Relaxed structures: Si2N2O

In Si2N2O, every Si atom was replaced by Ti or Ge. Each began in the structure of Si2N2O, and the atoms and the lattice relaxed within its symmetry.

Si2N2O (Cmc21), relaxed in r2SCAN (our DFT code):
{"group": "Cmc2_1", "cell": {"a": 8.885, "b": 5.501, "c": 4.856}, "sites": [["N", "8b", 0.2183, 0.1241, 0.845], ["O", "4a", 0, 0.2108, 0.4488], ["Si", "8b", 0.1768, 0.1506, 0.5001]]}

Si2N2O (Cmc21), relaxed in OFR2 (VASP):
{"group": "Cmc2_1", "cell": {"a": 8.909, "b": 5.507, "c": 4.865}, "sites": [["N", "8b", 0.216, 0.1249, 0.8469], ["O", "4a", 0, 0.218, 0.4436], ["Si", "8b", 0.1761, 0.1518, 0.5008]]}

Ti2N2O (Cmc21), relaxed in r2SCAN (our DFT code):
{"group": "Cmc2_1", "cell": {"a": 10.041, "b": 6.013, "c": 5.418}, "sites": [["N", "8b", 0.225, 0.1122, 0.837], ["O", "4a", 0, 0.199, 0.4648], ["Ti", "8b", 0.1777, 0.1557, 0.5]]}

Ti2N2O (Cmc21), relaxed in OFR2 (VASP):
{"group": "Cmc2_1", "cell": {"a": 10.029, "b": 5.994, "c": 5.424}, "sites": [["N", "8b", 0.2252, 0.1111, 0.8364], ["O", "4a", 0, 0.2004, 0.4655], ["Ti", "8b", 0.1778, 0.1567, 0.5003]]}

Ge2N2O (Cmc21), relaxed in r2SCAN (our DFT code):
{"group": "Cmc2_1", "cell": {"a": 9.329, "b": 5.774, "c": 5.124}, "sites": [["Ge", "8b", 0.1751, 0.1542, 0.5044], ["N", "8b", 0.2083, 0.1284, 0.8537], ["O", "4a", 0, 0.2404, 0.4228]]}
